Relaxed structures: ZnSiN2

Films of ZnSiN2 were cut with (010) or (100) faces. Each has the bulk's composition, and bare surfaces. Indices refer to the conventional cell of the ordered crystal (Pna21). The in-plane lattice was held at the bulk's, and all atoms relaxed.

The (010) surface of ZnSiN2 (Pna21), 9.4 Å film, relaxed in PBEsol (VASP):
24
Lattice="5.0291 0 0 0 5.2404 0 0 0 21.1212" pbc="T T F"
N 2.024 0.477 6.44
Zn 0.15 0.538 6.758
N 4.251 2.283 6.836
Si 2.62 1.931 6.952
N 1.745 2.933 8.038
Zn 2.542 4.765 8.139
Si 5.025 3.008 8.194
N 4.553 4.677 8.376
N 4.566 2.062 9.621
Si 0.019 0.377 9.786
Zn 2.534 2.175 9.814
N 1.765 0.292 9.926
N 4.28 4.948 11.195
Zn 0.019 3.065 11.307
Si 2.534 4.863 11.335
N 2.051 3.179 11.5
N 2.039 0.563 12.745
Si 2.511 2.233 12.927
Zn 0.027 0.476 12.982
N 4.26 2.308 13.084
Si 0.105 3.309 14.169
N 1.736 2.957 14.285
Zn 2.664 4.703 14.363
N 4.539 4.764 14.681
